Relaxed structures: Mg2NiAg

Films of Mg2NiAg with (110) faces were cut to different thicknesses. Each has the bulk's composition, and bare surfaces. The in-plane lattice was held at the bulk's, and all atoms relaxed.

Mg2NiAg (Fm-3m), relaxed in LDA (CP2K):
{"group": "Fm-3m", "cell": {"a": 6.248}, "sites": [["Ag", "4b", 0, 0, 0.5], ["Mg", "8c", 0.25, 0.25, 0.25], ["Ni", "4a", 0, 0, 0]]}

The (110) surface of Mg2NiAg (Fm-3m), 4.5 Å film, relaxed in r2SCAN (our DFT code):
8
Lattice="4.476 0 0 0 6.3301 0 0 0 15.2297" pbc="T T F"
Mg 0 1.677 6.304
Mg 0 4.653 6.304
Ag 2.238 0 6.64
Ni 2.238 3.165 6.96
Ni 0 0 8.269
Ag 0 3.165 8.59
Mg 2.238 1.488 8.926
Mg 2.238 4.842 8.926

The (110) surface of Mg2NiAg (Fm-3m), 4.5 Å film, relaxed in PBEsol (our DFT code):
8
Lattice="4.4587 0 0 0 6.3056 0 0 0 15.2297" pbc="T T F"
Mg 0 1.664 6.292
Mg 0 4.641 6.292
Ag 2.229 0 6.664
Ni 2.229 3.153 6.964
Ni 0 0 8.266
Ag 0 3.153 8.566
Mg 2.229 1.489 8.938
Mg 2.229 4.817 8.938

The (110) surface of Mg2NiAg (Fm-3m), 4.5 Å film, relaxed in LDA (CP2K):
8
Lattice="4.4183 0 0 0 6.2484 0 0 0 15.2297" pbc="T T F"
Mg 0 1.654 6.242
Mg 0 4.595 6.242
Ag 2.209 0 6.717
Ni 2.209 3.124 7.005
Ni 0 0 8.225
Ag 0 3.124 8.513
Mg 2.209 1.471 8.988
Mg 2.209 4.778 8.988

The (110) surface of Mg2NiAg (Fm-3m), 6.7 Å film, relaxed in r2SCAN (our DFT code):
12
Lattice="4.476 0 0 0 6.3301 0 0 0 17.4594" pbc="T T F"
Mg 0 1.638 6.421
Mg 0 4.692 6.421
Ag 2.238 0 6.533
Ni 2.238 3.165 6.762
Ni 0 0 8.73
Mg 2.238 1.546 8.73
Ag 0 3.165 8.73
Mg 2.238 4.784 8.73
Ni 2.238 3.165 10.697
Ag 2.238 0 10.927
Mg 0 1.638 11.038
Mg 0 4.692 11.038

The (110) surface of Mg2NiAg (Fm-3m), 6.7 Å film, relaxed in PBEsol (our DFT code):
12
Lattice="4.4587 0 0 0 6.3056 0 0 0 17.4594" pbc="T T F"
Mg 0 1.631 6.421
Mg 0 4.674 6.421
Ag 2.229 0 6.538
Ni 2.229 3.153 6.774
Ni 0 0 8.73
Mg 2.229 1.536 8.73
Ag 0 3.153 8.73
Mg 2.229 4.77 8.73
Ni 2.229 3.153 10.685
Ag 2.229 0 10.921
Mg 0 1.631 11.038
Mg 0 4.674 11.038

The (110) surface of Mg2NiAg (Fm-3m), 8.9 Å film, relaxed in r2SCAN (our DFT code):
16
Lattice="4.476 0 0 0 6.3301 0 0 0 19.6892" pbc="T T F"
Mg 0 1.636 6.333
Mg 0 4.695 6.333
Ag 2.238 0 6.613
Ni 2.238 3.165 6.777
Ni 0 0 8.588
Ag 0 3.165 8.616
Mg 2.238 1.575 8.816
Mg 2.238 4.755 8.816
Mg 0 1.59 10.873
Mg 0 4.74 10.873
Ag 2.238 0 11.073
Ni 2.238 3.165 11.101
Ni 0 0 12.913
Ag 0 3.165 13.076
Mg 2.238 1.53 13.357
Mg 2.238 4.801 13.357

The (110) surface of Mg2NiAg (Fm-3m), 8.9 Å film, relaxed in PBEsol (our DFT code):
16
Lattice="4.4587 0 0 0 6.3056 0 0 0 19.6892" pbc="T T F"
Mg 0 1.625 6.325
Mg 0 4.681 6.325
Ag 2.229 0 6.638
Ni 2.229 3.153 6.799
Ni 0 0 8.569
Ag 0 3.153 8.593
Mg 2.229 1.567 8.834
Mg 2.229 4.738 8.834
Mg 0 1.585 10.855
Mg 0 4.72 10.855
Ag 2.229 0 11.096
Ni 2.229 3.153 11.12
Ni 0 0 12.89
Ag 0 3.153 13.051
Mg 2.229 1.528 13.364
Mg 2.229 4.778 13.364

The (110) surface of Mg2NiAg (Fm-3m), 11.1 Å film, relaxed in r2SCAN (our DFT code):
20
Lattice="4.476 0 0 0 6.3301 0 0 0 21.9189" pbc="T T F"
Mg 0 1.646 6.384
Mg 0 4.684 6.384
Ag 2.238 0 6.577
Ni 2.238 3.165 6.757
Ni 0 0 8.637
Ag 0 3.165 8.704
Mg 2.238 1.576 8.77
Mg 2.238 4.754 8.77
Ag 2.238 0 10.959
Mg 0 1.576 10.959
Ni 2.238 3.165 10.959
Mg 0 4.754 10.959
Mg 2.238 1.576 13.148
Mg 2.238 4.754 13.148
Ag 0 3.165 13.215
Ni 0 0 13.281
Ni 2.238 3.165 15.162
Ag 2.238 0 15.342
Mg 0 1.646 15.535
Mg 0 4.684 15.535

The (110) surface of Mg2NiAg (Fm-3m), 11.1 Å film, relaxed in PBEsol (our DFT code):
20
Lattice="4.4587 0 0 0 6.3056 0 0 0 21.9189" pbc="T T F"
Mg 0 1.636 6.383
Mg 0 4.669 6.383
Ag 2.229 0 6.598
Ni 2.229 3.153 6.775
Ni 0 0 8.637
Ag 0 3.153 8.695
Mg 2.229 1.57 8.782
Mg 2.229 4.736 8.782
Ag 2.229 0 10.959
Mg 0 1.574 10.959
Ni 2.229 3.153 10.959
Mg 0 4.731 10.959
Mg 2.229 1.57 13.137
Mg 2.229 4.736 13.137
Ag 0 3.153 13.224
Ni 0 0 13.282
Ni 2.229 3.153 15.143
Ag 2.229 0 15.321
Mg 0 1.636 15.536
Mg 0 4.669 15.536
